Relaxed structures: CeO

Biaxial strain was applied to CeO in the (111) plane. Positive strain is tensile. The atoms and the rest of the lattice relaxed, so that the only stress is the imposed one.

CeO (Fm-3m), relaxed in PBEsol (VASP):
{"group": "Fm-3m", "cell": {"a": 4.914}, "sites": [["Ce", "4a", 0, 0, 0], ["O", "4b", 0, 0, 0.5]]}

CeO (Fm-3m), -0.5% biaxial strain in the (111) plane, relaxed in PBEsol (VASP):
{"group": "R-3m", "cell": {"a": 3.457, "c": 8.554}, "sites": [["Ce", "3a", 0, 0, 0], ["O", "3b", 0, 0, 0.5]]}

CeO (Fm-3m), -1% biaxial strain in the (111) plane, relaxed in PBEsol (VASP):
{"group": "R-3m", "cell": {"a": 3.44, "c": 8.599}, "sites": [["Ce", "3a", 0, 0, 0], ["O", "3b", 0, 0, 0.5]]}

CeO (Fm-3m), -1.5% biaxial strain in the (111) plane, relaxed in PBEsol (VASP):
{"group": "R-3m", "cell": {"a": 3.422, "c": 8.645}, "sites": [["Ce", "3a", 0, 0, 0], ["O", "3b", 0, 0, 0.5]]}

CeO (Fm-3m), -1.5% biaxial strain in the (111) plane, relaxed in r2SCAN (VASP):
{"group": "R-3m", "cell": {"a": 3.457, "c": 8.726}, "sites": [["Ce", "3a", 0, 0, 0], ["O", "3b", 0, 0, 0.5]]}

CeO (Fm-3m), -1.5% biaxial strain in the (111) plane, other dimensions held, relaxed in PBEsol (VASP):
{"group": "R-3m", "cell": {"a": 3.422, "c": 8.511}, "sites": [["Ce", "3a", 0, 0, 0], ["O", "3b", 0, 0, 0.5]]}
